Relaxed structures: NiIn3

The crystal structure of NiIn3 was changed from Immm to Pm-3m or P63/mmc. The composition was held, and the atoms and the lattice relaxed within each structure's symmetry.

NiIn3 (Immm), unstable to distortion according to a learned potential, relaxed in LDA:
{"group": "Immm", "cell": {"a": 2.948, "b": 4.277, "c": 12.544}, "sites": [["In", "2b", 0, 0.5, 0.5], ["In", "4i", 0, 0, 0.3186], ["Ni", "2d", 0, 0.5, 0]]}

NiIn3 (Pm-3m), unstable to distortion according to a learned potential, relaxed in LDA:
{"group": "Pm-3m", "cell": {"a": 4.222}, "sites": [["In", "3c", 0, 0.5, 0.5], ["Ni", "1a", 0, 0, 0]]}

NiIn3 (P63/mmc), unstable to distortion according to a learned potential, relaxed in LDA:
{"group": "P6_3/mmc", "cell": {"a": 8.462, "c": 2.851}, "sites": [["In", "6h", 0.1893, 0.3785, 0.25], ["Ni", "2d", "1/3", "2/3", 0.75]]}
